Crystal record: Ti2TaVSe8 (Cmm2)

This crystal was built from Ti2TaVO8 (P2; itself made from VO2 by substitution) by replacing O by Se.

PBEsol: plane-wave DFT (Quantum ESPRESSO), gave the structure
PBE+U: local-orbital DFT (GPAW; U = 3.25 eV on V 3d), at the PBEsol geometry
r2SCAN: meta-GGA DFT (VASP), at the PBEsol geometry

Computing times, on virtual CPUs of a shared server
Method | k-points | One run
PBEsol (Quantum ESPRESSO) | 6×5×6 | 14 min on 16 CPUs
PBE+U (GPAW) | 6×5×6 | not given
r2SCAN (VASP) | 6×5×6 | not given
One run is the wall time to compute the 12-atom cell from scratch, at fixed geometry with those k-points, plus any analysis of its bands, orbitals and charges, which differs between methods.

A machine-learned potential finds that this structure, once disturbed, distorts and gains at least 23 meV per atom. The density of states is a broadened average over interpolated bands, and can be 20% or more from the value at the Fermi level itself. The spins were started parallel, and another order may lie lower.

Method | Formation energy (eV/atom) | Spin moment per atom (μB) | Volume per atom (Å³) | Density of states within 0.4 eV of E_F (states/eV per atom)
PBEsol | −0.804 | 0.13 | 21.62 | 0.51
PBE+U | n/a | 0.17 | n/a | 0.36
r2SCAN | n/a | 0.16 | n/a | 0.41

It has no band gap in PBEsol, and the states at the Fermi level are mainly Se p, V d and Ti d.

data_Ti2TaVSe8
_symmetry_space_group_name_H-M 'Cmm2'
_symmetry_Int_Tables_number 35
_cell_length_a 8.642
_cell_length_b 8.7
_cell_length_c 6.9
_cell_angle_alpha 90
_cell_angle_beta 90
_cell_angle_gamma 90
loop_
_atom_site_label
_atom_site_fract_x
_atom_site_fract_y
_atom_site_fract_z
Se1 0.297 0 0.7526
Se2 0 0.2085 0.9971
Se3 0.2999 0 0.2469
Se4 0 0.2052 0.5031
Ti1 0 0 0.7525
Ti2 0 0.5 0.5058
V1 0 0.5 0.9958
Ta1 0 0 0.2464